Relaxed structures: ZrPt6Zn5

One point defect at a time was put into ZrPt6Zn5: Zn vacancy (site 1 of 3); Zn vacancy (site 2 of 3); Zr-on-Pt antisite (next to 4 Pt, 7 Zn and 1 Zr). The perfect cell has 36 atoms. Its lattice was held, and the atoms relaxed.

A neutral Zn vacancy (site 1 of 3) in ZrPt6Zn5 (C2/m), 36-atom cell, relaxed in r2SCAN:
{"group": "C2/m", "cell": {"a": 12.227, "b": 12.119, "c": 8.297, "beta": 119.42}, "sites": [["Pt", "4i", 0.0795, 0, 0.7395], ["Pt", "4i", 0.0816, 0.5, 0.2574], ["Pt", "4i", 0.2464, 0.5, 0.7482], ["Pt", "8j", 0.0828, 0.3328, 0.7486], ["Pt", "8j", 0.088, 0.1684, 0.2608], ["Pt", "8j", 0.2472, 0.1699, 0.7363], ["Zn", "4g", 0, 0.3239, 0], ["Zn", "4h", 0, 0.1661, 0.5], ["Zn", "4i", 0.1699, 0, 0.5], ["Zn", "8j", 0.1593, 0.3419, 0.5009], ["Zn", "8j", 0.1663, 0.1736, 0.9972], ["Zr", "2a", 0, 0, 0], ["Zr", "4i", 0.1671, 0.5, 0.0084]]}

A neutral Zn vacancy (site 1 of 3) in ZrPt6Zn5 (C2/m), 36-atom cell, relaxed in PBEsol:
{"group": "C2/m", "cell": {"a": 12.135, "b": 12.029, "c": 8.276, "beta": 119.26}, "sites": [["Pt", "4i", 0.0797, 0, 0.74], ["Pt", "4i", 0.0817, 0.5, 0.2574], ["Pt", "4i", 0.2463, 0.5, 0.7478], ["Pt", "8j", 0.0828, 0.3328, 0.7485], ["Pt", "8j", 0.0878, 0.1683, 0.2603], ["Pt", "8j", 0.2473, 0.1698, 0.7371], ["Zn", "4g", 0, 0.3248, 0], ["Zn", "4h", 0, 0.1662, 0.5], ["Zn", "4i", 0.1697, 0, 0.5], ["Zn", "8j", 0.1596, 0.3414, 0.5008], ["Zn", "8j", 0.1663, 0.1729, 0.9975], ["Zr", "2a", 0, 0, 0], ["Zr", "4i", 0.1669, 0.5, 0.0078]]}

A neutral Zn vacancy (site 2 of 3) in ZrPt6Zn5 (C2/m), 36-atom cell, relaxed in r2SCAN:
35
Lattice="-4.0756 0 7.2266 6.1134 -6.0596 0 6.1134 6.0596 0" pbc="T T T"
Zn 8.151 -3.963 0
Zn 4.028 -3.881 0.01
Zr 0.126 -0.111 0.023
Zr 8.151 0.033 0
Zn 4.091 3.97 0.008
Pt 6.118 -4.022 1.84
Pt 8.144 -2.047 1.843
Pt 6.078 0.001 1.797
Pt 10.208 0.006 1.82
Pt 4.071 2.023 1.822
Pt 8.147 2.074 1.839
Pt 4.073 -2.034 1.913
Pt 2.053 -0.003 1.937
Pt 6.119 3.999 1.916
Zn 8.125 0.025 3.548
Zn 4.07 -4.069 3.6
Zn 2.051 -1.998 3.636
Zn 6.113 -1.969 3.613
Zn 0 0.009 3.613
Zn 6.113 1.934 3.613
Zn 2.043 1.991 3.627
Zn 4.062 4.062 3.591
Zn 4.102 0.025 3.678
Pt -0.006 -2.06 5.311
Pt -2.053 -0.003 5.289
Pt 2.041 4.026 5.314
Pt 2.042 -4.036 5.405
Pt 4.082 -2.047 5.384
Pt 2.018 0.006 5.407
Pt 6.149 0.001 5.43
Pt -0.005 2.038 5.387
Pt 4.08 2.074 5.388
Zn 2.022 -2.09 7.218
Zr -0.126 -0.111 7.203
Zn 2.085 2.179 7.217

A neutral Zn vacancy (site 2 of 3) in ZrPt6Zn5 (C2/m), 36-atom cell, relaxed in PBEsol:
35
Lattice="-4.0451 0 7.2199 6.0675 -6.0146 -0.0001 6.0675 6.0146 -0.0001" pbc="T T T"
Zn 4.004 -3.866 0.008
Zn 8.09 -3.943 0
Zr 0.124 -0.109 0.023
Zr 8.09 0.034 0
Zn 4.061 3.949 0.008
Pt 6.072 -3.991 1.833
Pt 8.083 -2.03 1.838
Pt 6.034 0.002 1.795
Pt 10.131 0.007 1.818
Pt 4.04 2.01 1.816
Pt 8.087 2.061 1.83
Pt 4.041 -2.019 1.903
Pt 2.037 -0.005 1.93
Pt 6.074 3.971 1.908
Zn 8.064 0.026 3.548
Zn 4.039 -4.037 3.598
Zn 2.036 -1.986 3.634
Zn 6.067 -1.957 3.61
Zn 0 0.011 3.61
Zn 6.067 1.923 3.61
Zn 2.028 1.978 3.622
Zn 4.031 4.029 3.585
Zn 4.071 0.026 3.671
Pt -0.007 -2.043 5.312
Pt -2.037 -0.005 5.29
Pt 2.026 3.996 5.317
Pt 2.027 -4.005 5.403
Pt 4.052 -2.03 5.381
Pt 2.004 0.007 5.401
Pt 6.101 0.002 5.424
Pt -0.004 2.023 5.386
Pt 4.048 2.061 5.389
Zn 2.007 -2.065 7.211
Zr -0.125 -0.109 7.197
Zn 2.063 2.149 7.211

A neutral Zr-on-Pt antisite (next to 4 Pt, 7 Zn and 1 Zr) in ZrPt6Zn5 (C2/m), 36-atom cell, relaxed in r2SCAN:
36
Lattice="-4.0756 0 7.2266 6.1134 -6.0596 0 6.1134 6.0596 0" pbc="T T T"
Zr 12.177 0.016 0.005
Zn 4.102 3.933 0.029
Zr 4.127 -0.005 0.06
Pt 8.148 -2.053 1.833
Pt 10.092 0.047 1.841
Pt 6.114 -4.024 1.857
Pt 4.049 -2.085 1.856
Pt 2.027 0.001 1.851
Pt 6.221 0.059 1.874
Pt 4.071 2.043 1.867
Zr 8.157 2.09 1.949
Pt 6.139 3.989 1.858
Zn 6.107 -1.985 3.568
Zn -0.045 -0.011 3.564
Zn 4.092 -0.008 3.577
Zn 2.053 1.994 3.601
Zn 4.087 4.1 3.608
Zn 4.21 -4.1 3.697
Zn 2.036 -1.87 3.691
Zn 8.189 -0.124 3.707
Zn 5.96 2.011 3.718
Pt 2.025 -4.025 5.255
Pt 4.085 -2.069 5.341
Pt 2.022 0.034 5.341
Pt 6.107 -0.027 5.308
Pt 0.01 -1.988 5.366
Pt -2.012 0.013 5.418
Pt 0.044 2.041 5.399
Pt 2.021 4.003 5.391
Pt 4.042 2.073 5.468
Zn 0.01 -3.97 7.125
Zr 4.073 -0.1 7.111
Zn 4.067 -3.977 7.21
Zn 2.011 -2.163 7.206
Zn 2.028 2.074 7.217
Zn 4.074 4.062 7.153

A neutral Zr-on-Pt antisite (next to 4 Pt, 7 Zn and 1 Zr) in ZrPt6Zn5 (C2/m), 36-atom cell, relaxed in PBEsol:
36
Lattice="-4.0451 0 7.2199 6.0675 -6.0146 -0.0001 6.0675 6.0146 -0.0001" pbc="T T T"
Zr 12.091 0.015 0.001
Zn 4.068 3.915 0.023
Zr 4.092 -0.004 0.054
Pt 8.086 -2.035 1.829
Pt 2.012 0.003 1.847
Pt 10.025 0.044 1.837
Pt 6.068 -3.993 1.85
Pt 4.02 -2.064 1.851
Pt 6.165 0.055 1.871
Pt 4.041 2.029 1.858
Zr 8.096 2.072 1.941
Pt 6.091 3.963 1.853
Zn 6.061 -1.973 3.57
Zn -0.04 -0.009 3.568
Zn 4.057 -0.005 3.58
Zn 2.037 1.981 3.599
Zn 4.054 4.065 3.605
Zn 4.172 -4.064 3.686
Zn 2.021 -1.864 3.68
Zn 8.125 -0.117 3.697
Zn 5.923 1.996 3.705
Pt 2.01 -3.996 5.259
Pt 4.053 -2.054 5.344
Pt 2.008 0.029 5.341
Pt 6.06 -0.026 5.31
Pt 0.008 -1.98 5.366
Pt -1.999 0.012 5.41
Pt 0.041 2.024 5.395
Pt 2.008 3.973 5.388
Pt 4.014 2.055 5.458
Zn 0.013 -3.949 7.128
Zr 4.043 -0.094 7.112
Zn 4.036 -3.954 7.204
Zn 1.999 -2.133 7.199
Zn 2.013 2.052 7.212
Zn 4.044 4.031 7.155
